Relaxed structures: MoAs2

One point defect at a time was put into MoAs2: As vacancy (4-fold site); As vacancy (5-fold site); Mo vacancy. The perfect cell has 36 atoms. Its lattice was held, and the atoms relaxed.

A neutral As vacancy (4-fold site) in MoAs2 (Cmc21), 36-atom cell, relaxed in r2SCAN:
35
Lattice="-4.912 -5.8814 -5.3211 4.912 5.8814 -5.3211 4.912 -5.8814 -5.3211" pbc="T T T"
As 3.281 -6.645 -13.978
Mo 4.906 -4.771 -13.299
As 1.637 -2.372 -12.195
As 4.89 -2.384 -12.192
As 3.271 -5.085 -11.319
Mo 1.637 -6.984 -10.653
Mo 0.013 -1.098 -10.61
Mo 3.262 -1.098 -10.61
Mo 6.549 -1.114 -10.645
As 1.637 -9.367 -9.537
As 0.026 -3.473 -9.508
As 3.248 -3.473 -9.508
As 6.549 -3.477 -9.52
As -0.009 -6.69 -8.689
As 3.284 -6.69 -8.689
As 4.906 -0.763 -8.657
As 1.637 -0.889 -8.396
Mo 1.637 -4.863 -8.057
Mo -1.622 -4.766 -7.975
Mo 4.897 -4.766 -7.975
Mo 3.28 1.11 -7.978
Mo 6.549 1.118 -7.981
As -1.591 -2.395 -6.874
As 4.866 -2.395 -6.875
As 3.297 3.498 -6.871
As -3.275 -5.112 -5.973
As 0.012 -5.121 -6.016
As 3.263 -5.121 -6.016
As 1.637 0.788 -5.989
As 4.916 0.797 -5.998
Mo -0.042 -1.056 -5.321
Mo 3.317 -1.056 -5.321
As 0.039 -3.472 -4.257
As 3.236 -3.472 -4.257
As 1.637 -0.783 -3.367

A neutral As vacancy (4-fold site) in MoAs2 (Cmc21), 36-atom cell, relaxed in PBEsol:
35
Lattice="-4.8498 -5.8538 -5.2787 4.8498 5.8538 -5.2787 4.8498 -5.8538 -5.2787" pbc="T T T"
As 3.237 -6.622 -13.866
Mo 4.846 -4.748 -13.203
As 1.617 -2.392 -12.089
As 4.825 -2.404 -12.086
As 3.234 -5.051 -11.228
Mo 1.617 -6.948 -10.577
Mo 6.466 -1.108 -10.567
Mo 0.014 -1.092 -10.53
Mo 3.219 -1.092 -10.53
As 1.617 -9.289 -9.454
As 0.03 -3.423 -9.417
As 3.203 -3.423 -9.417
As 6.466 -3.43 -9.436
As -0.012 -6.668 -8.622
As 3.245 -6.668 -8.622
As 4.846 -0.768 -8.587
As 1.617 -0.913 -8.314
Mo 1.617 -4.842 -7.997
Mo -1.606 -4.75 -7.922
Mo 4.839 -4.75 -7.922
Mo 3.237 1.106 -7.925
Mo 6.466 1.112 -7.923
As -1.571 -2.416 -6.811
As 4.804 -2.416 -6.811
As 3.258 3.45 -6.807
As 0.014 -5.09 -5.971
As 3.22 -5.09 -5.971
As -3.233 -5.081 -5.927
As 1.617 0.799 -5.945
As 4.849 0.803 -5.949
Mo -0.032 -1.053 -5.296
Mo 3.265 -1.053 -5.296
As 0.039 -3.425 -4.214
As 3.194 -3.425 -4.214
As 1.617 -0.79 -3.345

A neutral As vacancy (5-fold site) in MoAs2 (Cmc21), 36-atom cell, relaxed in r2SCAN:
35
Lattice="-4.912 -5.8814 -5.3211 4.912 5.8814 -5.3211 4.912 -5.8814 -5.3211" pbc="T T T"
As 3.385 -6.663 -14.01
Mo 4.933 -4.756 -13.264
As 1.637 -2.435 -12.188
As 4.917 -2.379 -12.223
As 3.284 -5.086 -11.33
Mo 3.321 -1.15 -10.718
Mo 1.637 -6.981 -10.64
Mo 6.549 -1.094 -10.606
As 1.637 -9.389 -9.536
As 0.006 -3.458 -9.534
As 3.269 -3.458 -9.534
As 6.549 -3.493 -9.529
As 0.008 -6.634 -8.664
As 3.267 -6.634 -8.664
As 4.801 -0.781 -8.689
Mo -1.639 -4.771 -7.97
Mo 4.913 -4.771 -7.97
Mo 1.637 -4.717 -7.971
Mo 6.549 1.08 -7.976
Mo 3.253 1.126 -7.943
As -1.648 -2.381 -6.876
As 4.923 -2.381 -6.876
As 3.27 3.502 -6.902
As 1.637 -2.396 -6.763
As -0.007 -5.115 -5.987
As 3.282 -5.115 -5.987
As 1.637 0.776 -6.025
As 4.902 0.795 -6.009
As -3.275 -5.188 -5.91
Mo 4.865 4.732 -5.397
Mo 0.014 -1.106 -5.314
Mo 3.26 -1.106 -5.314
As -0.002 -3.492 -4.195
As 3.276 -3.492 -4.195
As 1.637 -0.787 -3.296

A neutral As vacancy (5-fold site) in MoAs2 (Cmc21), 36-atom cell, relaxed in PBEsol:
35
Lattice="-4.8498 -5.8538 -5.2787 4.8498 5.8538 -5.2787 4.8498 -5.8538 -5.2787" pbc="T T T"
As 3.335 -6.642 -13.894
Mo 4.867 -4.742 -13.18
As 1.617 -2.452 -12.077
As 4.854 -2.402 -12.114
As 3.246 -5.056 -11.239
Mo 1.617 -6.947 -10.561
Mo 3.273 -1.139 -10.629
Mo 6.466 -1.088 -10.527
As 1.617 -9.299 -9.451
As 0.006 -3.41 -9.446
As 3.227 -3.41 -9.446
As 6.466 -3.448 -9.45
As 0.006 -6.616 -8.593
As 3.227 -6.616 -8.593
As 4.748 -0.788 -8.615
Mo -1.62 -4.751 -7.91
Mo 4.853 -4.751 -7.91
Mo 1.617 -4.708 -7.917
Mo 3.216 1.112 -7.902
Mo 6.466 1.07 -7.92
As -1.629 -2.405 -6.81
As 4.862 -2.405 -6.81
As 3.229 3.452 -6.835
As 1.617 -2.403 -6.733
As 1.617 0.78 -5.985
As 4.837 0.798 -5.961
As -3.233 -5.143 -5.867
As -0.004 -5.08 -5.94
As 3.237 -5.08 -5.94
Mo 4.81 4.715 -5.351
Mo 0.013 -1.099 -5.28
Mo 3.22 -1.099 -5.28
As 0.001 -3.444 -4.152
As 3.232 -3.444 -4.152
As 1.617 -0.795 -3.273

A neutral Mo vacancy in MoAs2 (Cmc21), 36-atom cell, relaxed in r2SCAN:
35
Lattice="-4.912 -5.8814 -5.3211 4.912 5.8814 -5.3211 4.912 -5.8814 -5.3211" pbc="T T T"
As 3.298 -6.653 -13.965
Mo 4.909 -4.744 -13.278
As 1.637 -2.397 -12.207
As 4.93 -2.37 -12.184
As 3.208 -5.096 -11.294
Mo 1.637 -7.032 -10.669
Mo 0.017 -1.092 -10.636
Mo 3.258 -1.092 -10.636
Mo 6.549 -1.121 -10.573
As 1.637 -9.379 -9.544
As 0.208 -3.457 -9.521
As 3.067 -3.457 -9.521
As 6.549 -3.479 -9.522
As -0.017 -6.679 -8.706
As 3.292 -6.679 -8.706
As 1.637 -0.763 -8.582
As 4.888 -0.772 -8.644
Mo -1.601 -4.795 -7.974
Mo 4.876 -4.795 -7.974
Mo 3.278 1.137 -7.957
Mo 6.549 1.097 -7.989
As -1.588 -2.407 -6.894
As 4.862 -2.407 -6.894
As 3.257 3.512 -6.863
As 1.637 -2.425 -6.781
As 0.044 -5.156 -6.043
As 3.23 -5.156 -6.043
As -3.275 -5.089 -6.017
As 1.637 0.822 -5.979
As 4.979 0.786 -5.973
Mo 0.002 -1.078 -5.294
Mo 3.273 -1.078 -5.294
As 0.008 -3.505 -4.252
As 3.266 -3.505 -4.252
As 1.637 -0.789 -3.328

A neutral Mo vacancy in MoAs2 (Cmc21), 36-atom cell, relaxed in PBEsol:
35
Lattice="-4.8498 -5.8538 -5.2787 4.8498 5.8538 -5.2787 4.8498 -5.8538 -5.2787" pbc="T T T"
As 3.254 -6.628 -13.853
Mo 4.846 -4.723 -13.18
As 1.617 -2.42 -12.091
As 4.865 -2.385 -12.081
As 3.177 -5.06 -11.202
Mo 1.617 -6.995 -10.595
Mo 0.011 -1.083 -10.556
Mo 3.222 -1.083 -10.556
Mo 6.466 -1.11 -10.498
As 1.617 -9.302 -9.46
As 0.183 -3.415 -9.422
As 3.05 -3.415 -9.422
As 6.466 -3.432 -9.438
As -0.002 -6.643 -8.634
As 3.236 -6.643 -8.634
As 4.829 -0.774 -8.575
As 1.617 -0.77 -8.515
Mo -1.591 -4.776 -7.923
Mo 4.824 -4.776 -7.923
Mo 3.237 1.131 -7.901
Mo 6.466 1.094 -7.932
As -1.573 -2.429 -6.831
As 4.807 -2.429 -6.831
As 3.218 3.468 -6.802
As 1.617 -2.465 -6.727
As -3.233 -5.059 -5.968
As 0.058 -5.118 -6.013
As 3.175 -5.118 -6.013
As 1.617 0.822 -5.93
As 4.906 0.794 -5.923
Mo 0 -1.078 -5.264
Mo 3.233 -1.078 -5.264
As 0.008 -3.458 -4.211
As 3.225 -3.458 -4.211
As 1.617 -0.807 -3.304
